Relaxed structures: La4Ni3O10

Biaxial strain was applied to La4Ni3O10 in the (001) plane. Positive strain is tensile. Indices refer to the conventional cell of the ordered crystal (I4/mmm). The atoms and the rest of the lattice relaxed, so that the only stress is the imposed one.

La4Ni3O10 (I4/mmm), -1.6% biaxial strain in the (001) plane, spin-polarized, relaxed in PBEsol (VASP):
{"group": "I4/mmm", "cell": {"a": 3.734, "c": 27.903}, "sites": [["La", "4e", 0, 0, 0.302], ["La", "4e", 0, 0, 0.433], ["Ni", "2a", 0, 0, 0], ["Ni", "4e", 0, 0, 0.139], ["O", "4c", 0, 0.5, 0], ["O", "4e", 0, 0, 0.0702], ["O", "4e", 0, 0, 0.2159], ["O", "8g", 0, 0.5, 0.1387]]}

La4Ni3O10 (I4/mmm), -0.8% biaxial strain in the (001) plane, spin-polarized, relaxed in PBEsol (VASP):
{"group": "I4/mmm", "cell": {"a": 3.764, "c": 27.707}, "sites": [["La", "4e", 0, 0, 0.302], ["La", "4e", 0, 0, 0.433], ["Ni", "2a", 0, 0, 0], ["Ni", "4e", 0, 0, 0.1395], ["O", "4c", 0, 0.5, 0], ["O", "4e", 0, 0, 0.0705], ["O", "4e", 0, 0, 0.2158], ["O", "8g", 0, 0.5, 0.1389]]}

La4Ni3O10 (I4/mmm), +0.8% biaxial strain in the (001) plane, spin-polarized, relaxed in PBEsol (VASP):
{"group": "I4/mmm", "cell": {"a": 3.825, "c": 27.292}, "sites": [["La", "4e", 0, 0, 0.3023], ["La", "4e", 0, 0, 0.4332], ["Ni", "2a", 0, 0, 0], ["Ni", "4e", 0, 0, 0.1404], ["O", "4c", 0, 0.5, 0], ["O", "4e", 0, 0, 0.0707], ["O", "4e", 0, 0, 0.2155], ["O", "8g", 0, 0.5, 0.1393]]}

La4Ni3O10 (I4/mmm), +1.6% biaxial strain in the (001) plane, spin-polarized, relaxed in PBEsol (VASP):
{"group": "I4/mmm", "cell": {"a": 3.855, "c": 27.116}, "sites": [["La", "4e", 0, 0, 0.3024], ["La", "4e", 0, 0, 0.4332], ["Ni", "2a", 0, 0, 0], ["Ni", "4e", 0, 0, 0.1407], ["O", "4c", 0, 0.5, 0], ["O", "4e", 0, 0, 0.0709], ["O", "4e", 0, 0, 0.2154], ["O", "8g", 0, 0.5, 0.1395]]}

La4Ni3O10 (I4/mmm), +1.6% biaxial strain in the (001) plane, other dimensions held, spin-polarized, relaxed in PBEsol (VASP):
{"group": "I4/mmm", "cell": {"a": 3.855, "c": 27.508}, "sites": [["La", "4e", 0, 0, 0.3024], ["La", "4e", 0, 0, 0.4333], ["Ni", "2a", 0, 0, 0], ["Ni", "4e", 0, 0, 0.1403], ["O", "4c", 0, 0.5, 0], ["O", "4e", 0, 0, 0.0707], ["O", "4e", 0, 0, 0.2154], ["O", "8g", 0, 0.5, 0.1396]]}
